Relaxed structures: LiNbS2

Films of LiNbS2 with (11-20) faces were cut to different thicknesses. Each has the bulk's composition, and bare surfaces. The in-plane lattice was held at the bulk's, and all atoms relaxed.

The (11-20) surface of LiNbS2 (P63/mmc), 5.0 Å film, relaxed in PBEsol (GPAW):
24
Lattice="12.8525 0 0 0 5.7674 0 0 0 16.3301" pbc="T T F"
S 7.926 0.97 6.341
S 11.353 0.97 6.341
S 1.5 4.798 6.341
S 4.927 4.798 6.341
Li 0 2.884 6.679
Li 6.426 2.884 6.679
Nb 9.639 2.488 6.802
Nb 3.213 3.279 6.802
Li 0 0 8.165
Li 6.426 0 8.165
Nb 9.639 0.257 8.165
S 1.663 1.82 8.165
S 4.763 1.82 8.165
S 8.09 3.947 8.165
S 11.189 3.947 8.165
Nb 3.213 5.51 8.165
Nb 9.639 2.488 9.528
Nb 3.213 3.279 9.528
Li 0 2.884 9.651
Li 6.426 2.884 9.651
S 7.926 0.97 9.989
S 11.353 0.97 9.989
S 1.5 4.798 9.989
S 4.927 4.798 9.989

The (11-20) surface of LiNbS2 (P63/mmc), 6.7 Å film, relaxed in PBEsol (GPAW):
32
Lattice="12.8525 0 0 0 5.7674 0 0 0 17.9951" pbc="T T F"
S 8.024 1.064 6.388
S 11.255 1.064 6.388
S 1.598 4.704 6.388
S 4.829 4.704 6.388
Nb 9.639 2.733 6.838
Li 0 2.884 6.76
Li 6.426 2.884 6.76
Nb 3.213 3.034 6.838
Li 0 0 7.932
Li 6.426 0 7.932
Nb 9.639 0.041 8.098
Nb 3.213 5.726 8.098
S 1.619 1.834 8.237
S 4.807 1.834 8.237
S 8.045 3.933 8.237
S 11.233 3.933 8.237
S 8.045 1.049 9.758
S 11.233 1.049 9.758
S 1.619 4.718 9.758
S 4.807 4.718 9.758
Nb 3.213 2.843 9.897
Nb 9.639 2.925 9.897
Li 0 2.884 10.064
Li 6.426 2.884 10.064
Li 0 0 11.235
Li 6.426 0 11.235
Nb 3.213 0.151 11.157
Nb 9.639 5.617 11.157
S 1.598 1.82 11.608
S 4.829 1.82 11.608
S 8.024 3.947 11.608
S 11.255 3.947 11.608

The (11-20) surface of LiNbS2 (P63/mmc), 8.3 Å film, relaxed in PBEsol (GPAW):
40
Lattice="12.8525 0 0 0 5.7674 0 0 0 19.6601" pbc="T T F"
S 8.04 1.057 6.388
S 11.239 1.057 6.388
S 1.614 4.711 6.388
S 4.812 4.711 6.388
Li 0 2.884 6.713
Li 6.426 2.884 6.713
Nb 9.639 2.762 6.758
Nb 3.213 3.005 6.758
Li 0 0 8.005
Li 6.426 0 8.005
Nb 9.639 0.035 8.093
Nb 3.213 5.732 8.093
S 1.622 1.841 8.195
S 4.804 1.841 8.195
S 8.048 3.926 8.195
S 11.231 3.926 8.195
S 8.115 0.98 9.83
S 11.164 0.98 9.83
Nb 3.213 2.819 9.83
Li 0 2.884 9.83
Li 6.426 2.884 9.83
Nb 9.639 2.948 9.83
S 1.689 4.787 9.83
S 4.738 4.787 9.83
S 1.622 1.841 11.465
S 4.804 1.841 11.465
S 8.048 3.926 11.465
S 11.231 3.926 11.465
Nb 9.639 0.035 11.567
Nb 3.213 5.732 11.567
Li 0 0 11.655
Li 6.426 0 11.655
Nb 9.639 2.762 12.902
Li 0 2.884 12.947
Li 6.426 2.884 12.947
Nb 3.213 3.005 12.902
S 8.04 1.057 13.272
S 11.239 1.057 13.272
S 1.614 4.711 13.272
S 4.812 4.711 13.272
